Relaxed structures: ClF

Hydrostatic pressure was applied to ClF. The atoms and the lattice relaxed at each pressure.

ClF (P21/c), relaxed in rVV10 (VASP) (doubtful: two programs disagree under rVV10):
{"group": "P2_1/c", "cell": {"a": 6.181, "b": 3.745, "c": 6.444, "beta": 104.63}, "sites": [["Cl", "4e", 0.161, 0.0017, 0.292], ["F", "4e", 0.3836, 0.7145, 0.3516]]}

ClF (P21/c), at 1.5 GPa, relaxed in HSE06+D3 (VASP) (doubtful: two programs disagree under rVV10):
{"group": "P2_1/c", "cell": {"a": 6.187, "b": 3.863, "c": 6.374, "beta": 104.5}, "sites": [["Cl", "4e", 0.1686, 0.5076, 0.7935], ["F", "4e", 0.3801, 0.7288, 0.3496]]}

ClF (P21/c), at 1.5 GPa, relaxed in rVV10 (VASP) (doubtful: two programs disagree under rVV10):
{"group": "P2_1/c", "cell": {"a": 6.042, "b": 3.708, "c": 6.167, "beta": 104.37}, "sites": [["Cl", "4e", 0.162, 0.0067, 0.2917], ["F", "4e", 0.3873, 0.7122, 0.3514]]}

ClF (P21/c), at 1.5 GPa, relaxed in r2SCAN+D3(BJ) (our DFT code) (doubtful: two programs disagree under rVV10):
{"group": "P2_1/c", "cell": {"a": 6.052, "b": 3.724, "c": 6.139, "beta": 104.41}, "sites": [["Cl", "4e", 0.1637, 0.5033, 0.7919], ["F", "4e", 0.3843, 0.716, 0.3501]]}

ClF (P21/c), at 1.5 GPa, relaxed in LDA (our DFT code):
{"group": "P2_1/c", "cell": {"a": 5.944, "b": 3.475, "c": 6.005, "beta": 103.99}, "sites": [["Cl", "4e", 0.1565, 0.0058, 0.29], ["F", "4e", 0.3848, 0.7062, 0.3501]]}

ClF (P21/c), at 3 GPa, relaxed in HSE06+D3 (VASP):
{"group": "P2_1/c", "cell": {"a": 6.054, "b": 3.788, "c": 6.108, "beta": 104.19}, "sites": [["Cl", "4e", 0.1682, 0.5041, 0.7933], ["F", "4e", 0.383, 0.7251, 0.3505]]}

ClF (P21/c), at 3 GPa, relaxed in rVV10 (VASP):
{"group": "P2_1/c", "cell": {"a": 5.949, "b": 3.679, "c": 5.994, "beta": 104.22}, "sites": [["Cl", "4e", 0.1623, 0.01, 0.2914], ["F", "4e", 0.3894, 0.7102, 0.351]]}

ClF (P21/c), at 3 GPa, relaxed in r2SCAN+D3(BJ) (our DFT code):
{"group": "P2_1/c", "cell": {"a": 5.949, "b": 3.683, "c": 5.955, "beta": 104.17}, "sites": [["Cl", "4e", 0.1637, 0.0003, 0.2916], ["F", "4e", 0.3868, 0.7138, 0.35]]}

ClF (P21/c), at 3 GPa, relaxed in LDA (our DFT code):
{"group": "P2_1/c", "cell": {"a": 5.851, "b": 3.467, "c": 5.842, "beta": 103.86}, "sites": [["Cl", "4e", 0.1572, 0.009, 0.2898], ["F", "4e", 0.3872, 0.7051, 0.3497]]}

ClF (P21/c), at 4.5 GPa, relaxed in HSE06+D3 (VASP):
{"group": "P2_1/c", "cell": {"a": 5.962, "b": 3.736, "c": 5.939, "beta": 104.04}, "sites": [["Cl", "4e", 0.1677, 0.5013, 0.7928], ["F", "4e", 0.3848, 0.7223, 0.3502]]}

ClF (P21/c), at 4.5 GPa, relaxed in rVV10 (VASP):
{"group": "P2_1/c", "cell": {"a": 5.879, "b": 3.656, "c": 5.871, "beta": 104.11}, "sites": [["Cl", "4e", 0.1624, 0.0126, 0.2912], ["F", "4e", 0.3908, 0.7086, 0.3508]]}

ClF (P21/c), at 4.5 GPa, relaxed in r2SCAN+D3(BJ) (our DFT code):
{"group": "P2_1/c", "cell": {"a": 5.872, "b": 3.65, "c": 5.826, "beta": 104.04}, "sites": [["Cl", "4e", 0.1636, 0.0031, 0.2913], ["F", "4e", 0.3885, 0.7122, 0.3497]]}

ClF (P21/c), at 4.5 GPa, relaxed in LDA (our DFT code):
{"group": "P2_1/c", "cell": {"a": 5.779, "b": 3.459, "c": 5.723, "beta": 103.74}, "sites": [["Cl", "4e", 0.1577, 0.0116, 0.2896], ["F", "4e", 0.3888, 0.704, 0.3495]]}

ClF (P21/c), at 6 GPa, relaxed in HSE06+D3 (VASP):
{"group": "P2_1/c", "cell": {"a": 5.884, "b": 3.692, "c": 5.821, "beta": 103.91}, "sites": [["Cl", "4e", 0.1671, 0.001, 0.2924], ["F", "4e", 0.3864, 0.72, 0.35]]}

ClF (P21/c), at 6 GPa, relaxed in rVV10 (VASP):
{"group": "P2_1/c", "cell": {"a": 5.82, "b": 3.636, "c": 5.772, "beta": 104.02}, "sites": [["Cl", "4e", 0.1624, 0.0148, 0.291], ["F", "4e", 0.3919, 0.7073, 0.3505]]}

ClF (P21/c), at 6 GPa, relaxed in r2SCAN+D3(BJ) (our DFT code):
{"group": "P2_1/c", "cell": {"a": 5.811, "b": 3.624, "c": 5.726, "beta": 103.93}, "sites": [["Cl", "4e", 0.1634, 0.0053, 0.2911], ["F", "4e", 0.3897, 0.7106, 0.3495]]}

ClF (P21/c), at 6 GPa, relaxed in LDA (our DFT code):
{"group": "P2_1/c", "cell": {"a": 5.719, "b": 3.451, "c": 5.628, "beta": 103.66}, "sites": [["Cl", "4e", 0.1581, 0.0136, 0.2894], ["F", "4e", 0.39, 0.7028, 0.3491]]}
